Relaxed structures: PtPdTe2S2

In PtPdTe2S2, every Pt atom was replaced by V or Sn. Each began in the structure of PtPdTe2S2, and the atoms and the lattice relaxed within its symmetry.

PtPdTe2S2 (P2/m), relaxed in PBEsol (VASP):
{"group": "P2/m", "cell": {"a": 5.097, "b": 3.787, "c": 6.593, "beta": 95.26}, "sites": [["Pd", "1f", 0, 0.5, 0.5], ["Pt", "1a", 0, 0, 0], ["S", "2m", 0.1891, 0, 0.6855], ["Te", "2n", 0.3195, 0.5, 0.166]]}

VPdTe2S2 (P2/m), relaxed in PBEsol (VASP):
{"group": "P2/m", "cell": {"a": 5.681, "b": 3.494, "c": 6.31, "beta": 91.34}, "sites": [["Pd", "1f", 0, 0.5, 0.5], ["S", "2m", 0.1984, 0, 0.6904], ["Te", "2n", 0.3114, 0.5, 0.1709], ["V", "1a", 0, 0, 0]]}

SnPdTe2S2 (P2/m), relaxed in PBEsol (VASP):
{"group": "P2/m", "cell": {"a": 5.589, "b": 3.771, "c": 6.641, "beta": 90.34}, "sites": [["Pd", "1f", 0, 0.5, 0.5], ["S", "2m", 0.2005, 0, 0.3573], ["Sn", "1a", 0, 0, 0], ["Te", "2n", 0.3423, 0.5, 0.8245]]}
